Tetragonal Rb2CdGeS4 from first principles

This crystal was built from K2CdGeSe4 (I-4) by replacing Se by S, then replacing K by Rb.

The geometry is from r2SCAN (our DFT code, 500 eV cutoff) under symmetry constraints. Values from the hybrid HSE06 (our DFT code), PBEsol (our DFT code) and the machine-learned potential MACE-MPA-0 follow a separate relaxation.

Computing times, on virtual CPUs of a shared AMD EPYC server
Method | k-points | One run
r2SCAN (our DFT code) | 5×5×5 | 61 s on 1 CPU
PBEsol (our DFT code) | 5×5×5 | 38 s on 1 CPU
SCAN (VASP) | 5×5×5 | not given
SCAN+rVV10 (VASP) | 5×5×5 | not given
DD-RSH-CAM (VASP) | 3×3×3 | not given
HSE06 (our DFT code) | 3×3×3 | 71 s on 1 CPU
MACE-MPA-0 | n/a | under 1 s on 1 CPU
One run is the wall time to compute the 8-atom cell from scratch, at fixed geometry with those k-points, plus any analysis of its bands, orbitals and charges, which differs between methods. One run of DD-RSH-CAM (VASP) leaves out the run for its permittivity. Semilocal runs correct the energies, forces and stresses of HSE06 (our DFT code) for a coarse k-mesh, and a single run's time leaves them out.

The formation energy's elemental references include the S8 molecule. The HSE06 k-mesh is coarse, which can put its gap about 0.05 eV off.

Property | r2SCAN | HSE06 | PBEsol | MACE-MPA-0
Band gap (eV) | 2.70 | 3.29 | 2.15 | n/a
Formation energy (eV/atom) | −1.031 | −0.948 | −0.867 | −0.845
Volume per atom (Å³) | 28.66 | 29.12 | 27.88 | 29.30
Mean static permittivity | 9.8 | n/a | 11.0 | n/a
Bulk modulus (GPa) | n/a | 27 | 27 | n/a
Harmonic-mean electron mass (m_e) | 0.395 | 0.362 | 0.346 | n/a
Harmonic-mean hole mass (m_e) | 1.23 | 1.32 | 1.01 | n/a

In r2SCAN the gap is direct; the valence edge is mainly S p; the conduction edge is mainly Rb s, S p and S s. The hybrid DD-RSH-CAM in the program VASP disagrees on the band gap, giving 4.18 eV.

At 0 K, r2SCAN finds no imaginary vibration at the zone centre, though MACE-MPA-0 finds almost no stiffness against one strain.

{"space_group": "I-4 (No. 82)", "abc_angstrom": [7.355, 7.355, 8.477], "angles": [90, 90, 90], "sites": [["Rb", "2a", 0, 0, 0], ["Rb", "2d", 0.5, 0, 0.25], ["Ge", "2c", 0, 0.5, 0.25], ["S", "8g", 0.2162, 0.3543, 0.1161], ["Cd", "2b", 0, 0, 0.5]]}

Ge has 4 S at 2.23 Å.